Relaxed structures: Ge2Si3

One point defect at a time was put into Ge2Si3: Ge vacancy (site 2 of 2); H interstitial; F interstitial. The perfect cell has 30 atoms. Its lattice was held, and the atoms relaxed.

Ge2Si3 (R-3m), relaxed in PBEsol (VASP):
{"group": "R-3m", "cell": {"a": 3.903, "c": 47.749}, "sites": [["Ge", "6c", 0, 0, 0.1253], ["Ge", "6c", 0, 0, 0.2751], ["Si", "6c", 0, 0, 0.0751], ["Si", "6c", 0, 0, 0.3254], ["Si", "6c", 0, 0, 0.4755]]}

A neutral Ge vacancy (site 2 of 2) in Ge2Si3 (R-3m), 30-atom cell, relaxed in PBEsol (VASP):
29
Lattice="-5.8547 -3.3802 0 5.8547 -3.3802 0 1.9516 1.1267 15.9162" pbc="T T T"
Si 4.058 -2.388 0.422
Si 0.192 -2.335 0.421
Si -3.599 -2.44 0.748
Ge 3.771 -2.261 2.816
Ge -0.06 -2.14 2.815
Si -2.39 -3.13 3.109
Si 1.754 -3.651 3.53
Si 5.992 -3.076 3.521
Ge -2.156 -3.258 5.698
Ge 1.816 -3.323 5.926
Ge 5.736 -3.287 5.917
Si 3.774 -4.455 6.72
Si -0.192 -4.396 6.685
Si 1.84 -1.035 6.709
Si -0.063 -4.474 9.065
Si 3.894 -4.51 9.097
Si 1.942 -1.108 9.08
Ge 1.909 -5.606 9.909
Ge -0.002 -2.247 9.949
Ge 3.873 -2.247 9.941
Si -3.844 -2.285 12.349
Si 0.108 -2.318 12.381
Si 3.961 -2.305 12.371
Ge -1.881 -3.405 13.163
Ge 0.057 -0.06 13.179
Ge 2.059 -3.454 13.294
Si -1.758 -3.454 15.593
Si 0.158 -0.142 15.604
Si 2.202 -3.536 15.786

A neutral H interstitial in Ge2Si3 (R-3m), 30-atom cell, relaxed in PBEsol (VASP):
{"group": "C2/m", "cell": {"a": 6.76, "b": 11.709, "c": 16.075, "beta": 98.06}, "sites": [["Ge", "4i", 0.1299, 0, 0.3776], ["Ge", "4i", 0.2324, 0.5, 0.18], ["Ge", "8j", 0.1284, 0.3333, 0.3763], ["Ge", "8j", 0.2288, 0.1659, 0.1758], ["H", "2b", 0, 0.5, 0], ["Si", "4i", 0.0215, 0.5, 0.5732], ["Si", "4i", 0.081, 0, 0.2279], ["Si", "4i", 0.2407, 0.5, 0.0338], ["Si", "8j", 0.0221, 0.1668, 0.5733], ["Si", "8j", 0.0782, 0.3325, 0.2261], ["Si", "8j", 0.169, 0.1703, 0.0253]]}

A neutral F interstitial in Ge2Si3 (R-3m), 30-atom cell, relaxed in PBEsol (VASP):
31
Lattice="-5.8547 -3.3802 0 5.8547 -3.3802 0 1.9516 1.1267 15.9162" pbc="T T T"
F 2.849 -1.631 0.207
Si 1.894 -5.497 0.4
Si -0.132 -2.254 0.407
Si 4.405 -2.526 0.522
Ge -3.837 -2.292 2.789
Ge 0.078 -2.274 2.797
Ge 4.059 -2.329 2.871
Si -1.869 -3.419 3.572
Si 2.043 -3.415 3.573
Si 0.122 -0.056 3.678
Ge -1.921 -3.392 5.971
Ge 1.994 -3.386 5.974
Ge 0.062 -0.024 6.051
Si 0.032 -4.504 6.776
Si -1.919 -1.138 6.791
Si 2.007 -1.148 6.822
Si -0.021 -4.475 9.106
Si 3.889 -4.485 9.129
Si 1.949 -1.116 9.15
Ge 1.92 -5.602 9.897
Ge -0.019 -2.233 9.938
Ge 3.9 -2.229 9.945
Si 1.884 -5.582 12.28
Si -0.056 -2.208 12.334
Si 3.856 -2.211 12.337
Ge -2.037 -3.317 13.086
Ge 1.904 -3.344 13.112
Ge 5.815 -3.335 13.123
Si -2.49 -3.058 15.408
Si 1.984 -3.287 15.501
Si -0.05 -0.055 15.51
